Monoclinic V2Hf2S5Se3 from first principles

V2Hf2S5Se3 was built from V2Sn2S5Se3 (Pm; itself made from SnS2 by substitution) by replacing Sn by Hf.

VASP relaxed the cell in rev-vdW-DF2, with PBE PAW potentials (S, V_sv, Se, Hf_pv), a 500 eV cutoff, Gaussian smearing of 0.1 eV. That geometry also served for r2SCAN+D3(BJ) (VASP) and HLE17 (VASP).

Computing times, on virtual CPUs of a shared Intel Xeon server
Method | k-points | One run
rev-vdW-DF2 (VASP) | 5×10×3 | not given
r2SCAN+D3(BJ) (VASP) | 5×10×3 | not given
HLE17 (VASP) | 5×10×3 | not given
HSE06+D3(BJ) (VASP) | 3×5×2 | not given
PBEsol+DMFT (w2dynamics) | 10×6×4 | 18 min on 8 CPUs
One run is the wall time to compute the 12-atom cell from scratch, at fixed geometry with those k-points, plus any analysis of its bands, orbitals and charges, which differs between methods. DMFT's k-points and times are for primitive cells, which can have fewer atoms, and one run covers its bands and all the iterations of its loop.

The formation energy's elemental references include the S8 molecule. HLE17 is the meta-GGA TPSS with its exchange raised by a quarter and its correlation halved, for band gaps. The density of states is a broadened average over interpolated bands, and can be 20% or more from the value at the Fermi level itself. The spins were started parallel, and another order may lie lower.

The crystal is monoclinic (Pm). Its primitive cell in POSCAR format:
V2Hf2S5Se3
1.0
6.0376 0 -0.0176
0 3.4704 0
-0.0362 0 11.7616
S V Se Hf
5 2 3 2
Direct
0.1495 0.5 0.8794
0.8478 0.5 0.1159
0.6741 0 0.3755
0.847 0.5 0.6219
0.6824 0 0.8689
0.0043 0 0.9992
0.9921 0 0.5051
0.3249 0 0.1348
0.1452 0.5 0.3695
0.3167 0 0.6403
0.5089 0.5 0.9901
0.507 0.5 0.4994

Property | Method and value
Formation energy (eV/atom) | rev-vdW-DF2 gives −1.180
Spin moment per atom (μB) | rev-vdW-DF2 gives 0.17, r2SCAN+D3(BJ) gives 0.18, HLE17 gives 0.19
Volume per atom (Å³) | rev-vdW-DF2 gives 20.54
Density of states within 0.4 eV of E_F (states/eV per atom) | rev-vdW-DF2 gives 0.51, r2SCAN+D3(BJ) gives 0.39, HLE17 gives 0.41

It has no band gap in rev-vdW-DF2, and the states at the Fermi level are mainly V d. Dynamical mean-field theory (PBEsol+DMFT in w2dynamics; U = 4.9 eV and J = 0.64 eV on V d; a static U of 3 eV on S p and 3 eV on Se p) describes the paramagnet at 600 K. Such results depend on U and J, and some true Mott insulators stay metals. The paramagnet is a metal whose quasiparticles are damped, so its mass enhancement is rough. It has a mass enhancement of 1.8 and unscreened d moments of up to 1.0 μB.